Computed properties of YScIn (P4/nmm)

YScIn was built from LaScIn (P4/nmm) by replacing La by Y.

r2SCAN: meta-GGA DFT (our DFT code), gave the structure
PBEsol: plane-wave DFT (our DFT code), relaxed for itself

Computing times, on virtual CPUs of a shared AMD EPYC server
Method | k-points | One run
r2SCAN (our DFT code) | 8×8×5 | 46 s on 1 CPU
PBEsol (our DFT code) | 8×8×5 | 24 s on 1 CPU
r2SCAN+SOC (our DFT code) | 8×8×5 | 2.7 min on 1 CPU
HSE06 (our DFT code) | 7×7×4 | 57 s on 4 CPUs
HISS (our DFT code) | 7×7×4 | 60 s on 4 CPUs
One run is the wall time to compute the 6-atom cell from scratch, at fixed geometry with those k-points, plus any analysis of its bands, orbitals and charges, which differs between methods.

The plasma energy is the unscreened one, from the bands' slopes on the Fermi surface, which was sampled on a fine grid of its own, and not on the k-mesh. It is not the plasmon's energy, which is shifted by transitions between bands. Among metals that have been measured, Drude fits to optical data mostly come within 10% of such values for simple and noble metals. They are up to about 40% lower for transition metals and their compounds, and lower still for strongly correlated ones. The mean over directions is a root mean square. The resistivity is only the part that phonons cause in a perfect, ordered crystal, by the Boltzmann equation with harmonic phonons and no thermal expansion. In tests, half of 74 compounds measured 1.1 to 2 times r2SCAN's value, or 1.2 to 2.1 times PBEsol's, in part from their defects. A quarter measured more, carbides often several times as much, and a few about a third less than was computed. With a mean free path under about 3 nm a real metal's resistivity begins to saturate. That is left out, and may be why PBEsol puts titanium's and vanadium's about 25% high. Vanadium's is 60% high in r2SCAN, which makes its coupling too strong. The mean over directions is the inverse of the mean conductivity, and is near a polycrystal's value.

Method | Formation energy (eV/atom) | Volume per atom (Å³) | Resistivity from phonons at 300 K (mean over directions), in μΩ cm | Drude plasma energy (mean over directions), in eV
r2SCAN | −0.478 | 27.04 | 136 | 2.32
PBEsol | −0.378 | 26.08 | 151 | 2.26

It has no band gap in r2SCAN, and the states at the Fermi level are mainly Sc d and Y d. It has none in HSE06 or HISS either. OFR2 in the program VASP has no result, as it failed a test of convergence.

At 0 K, r2SCAN finds no imaginary vibration in a supercell of 108 atoms.

The crystal is tetragonal, P4/nmm (No. 129, origin choice 1), with a = 4.443 Å, c = 8.218 Å. Its sites are Sc 2a (0, 0, 0); In 2c (0, 1/2, 0.258); Y 2c (1/2, 0, 0.350).